Relaxed structures: PtNi5Sn2

In PtNi5Sn2, every Pt atom was replaced by Ru or Au. Each began in the structure of PtNi5Sn2, and the atoms and the lattice relaxed within its symmetry.

PtNi5Sn2 (I4/mmm), relaxed in LDA (VASP):
{"group": "I4/mmm", "cell": {"a": 5.31, "c": 7.274}, "sites": [["Ni", "2a", 0, 0, 0], ["Ni", "8f", 0.25, 0.25, 0.25], ["Pt", "2b", 0, 0, 0.5], ["Sn", "4c", 0, 0.5, 0]]}

PtNi5Sn2 (I4/mmm), relaxed in LAK (VASP):
{"group": "I4/mmm", "cell": {"a": 5.434, "c": 7.504}, "sites": [["Ni", "2a", 0, 0, 0], ["Ni", "8f", 0.25, 0.25, 0.25], ["Pt", "2b", 0, 0, 0.5], ["Sn", "4c", 0, 0.5, 0]]}

RuNi5Sn2 (I4/mmm), spin-polarized, relaxed in PBEsol (our DFT code):
{"group": "I4/mmm", "cell": {"a": 5.273, "c": 7.474}, "sites": [["Ni", "2a", 0, 0, 0], ["Ni", "8f", 0.25, 0.25, 0.25], ["Ru", "2b", 0, 0, 0.5], ["Sn", "4c", 0, 0.5, 0]]}

RuNi5Sn2 (I4/mmm), spin-polarized, relaxed in LDA (VASP) (doubtful):
{"group": "I4/mmm", "cell": {"a": 5.234, "c": 7.384}, "sites": [["Ni", "2a", 0, 0, 0], ["Ni", "8f", 0.25, 0.25, 0.25], ["Ru", "2b", 0, 0, 0.5], ["Sn", "4c", 0, 0.5, 0]]}

AuNi5Sn2 (I4/mmm), relaxed in PBEsol (our DFT code):
{"group": "I4/mmm", "cell": {"a": 5.462, "c": 7.197}, "sites": [["Au", "2b", 0, 0, 0.5], ["Ni", "2a", 0, 0, 0], ["Ni", "8f", 0.25, 0.25, 0.25], ["Sn", "4c", 0, 0.5, 0]]}

AuNi5Sn2 (I4/mmm), relaxed in LDA (VASP):
{"group": "I4/mmm", "cell": {"a": 5.425, "c": 7.104}, "sites": [["Au", "2b", 0, 0, 0.5], ["Ni", "2a", 0, 0, 0], ["Ni", "8f", 0.25, 0.25, 0.25], ["Sn", "4c", 0, 0.5, 0]]}

AuNi5Sn2 (I4/mmm), relaxed in LAK (VASP):
{"group": "I4/mmm", "cell": {"a": 5.552, "c": 7.386}, "sites": [["Au", "2b", 0, 0, 0.5], ["Ni", "2a", 0, 0, 0], ["Ni", "8f", 0.25, 0.25, 0.25], ["Sn", "4c", 0, 0.5, 0]]}
